Crystal record: HfMoTi2N4 (Pmmm)

This crystal was derived from HfZrTi2N4 (Pmmm; itself made from TiN by substitution) by replacing Zr by Mo.

The geometry is from r2SCAN (our DFT code, 500 eV cutoff) under symmetry constraints. Single-point runs followed with the hybrid HSE06 (our DFT code). Values from PBEsol (our DFT code) and the machine-learned potential PET-MAD-S 1.6 follow a separate relaxation.

Computing times, on virtual CPUs of a shared AMD EPYC server
Method | k-points | One run
r2SCAN (our DFT code) | 12×9×6 | 51 s on 1 CPU
r2SCAN (VASP) | 12×9×6 | not given
PBEsol (our DFT code) | 12×9×6 | 45 s on 1 CPU
r2SCAN+D3(BJ)-ATM (our DFT code) | 12×9×6 | 60 s on 1 CPU
HSE06 (our DFT code) | 10×7×5 | 39 s on 4 CPUs
PET-MAD-S 1.6 | n/a | under 1 s on 1 CPU
One run is the wall time to compute the 8-atom cell from scratch, at fixed geometry with those k-points, plus any analysis of its bands, orbitals and charges, which differs between methods.

A machine-learned potential finds that this structure, once disturbed, distorts and gains at least 22 meV per atom. HSE06 tends to make a metal's bands too wide and its moments too large, so a GGA is often nearer to measurement. The density of states is a broadened average over interpolated bands, and can be 20% or more from the value at the Fermi level itself.

The crystal is orthorhombic (Pmmm). Its primitive cell in POSCAR format:
HfMoTi2N4
1.0
3.0746 0 0
0 4.3508 0
0 0 6.1404
N Ti Mo Hf
4 2 1 1
Direct
0 0.5 0
0.5 0 0.7469
0 0.5 0.5
0.5 0 0.2531
0.5 0.5 0.7681
0.5 0.5 0.2319
0 0 0
0 0 0.5

At 0 K, PBEsol finds it unstable, with imaginary vibration at the zone centre (down to 163i cm⁻¹).

Property | Method and value
Formation energy (eV/atom) | r2SCAN gives −1.494, PBEsol gives −1.494, PET-MAD-S 1.6 gives −1.543
Volume per atom (Å³) | r2SCAN gives 10.27, PBEsol gives 10.05, PET-MAD-S 1.6 gives 10.24
Bulk modulus (GPa) | PBEsol gives 300
Density of states at E_F (states/eV per atom) | r2SCAN gives 0.43, HSE06 gives 0.31, PBEsol gives 0.47
Shear modulus (GPa) | PBEsol gives 151
Debye temperature from elasticity (K) | PBEsol gives 638
Highest phonon at Γ (cm⁻¹) | PBEsol gives 638, PET-MAD-S 1.6 gives 614

It has no band gap in r2SCAN, and the states at the Fermi level are mainly Ti d and Mo d. It has none in HSE06 either.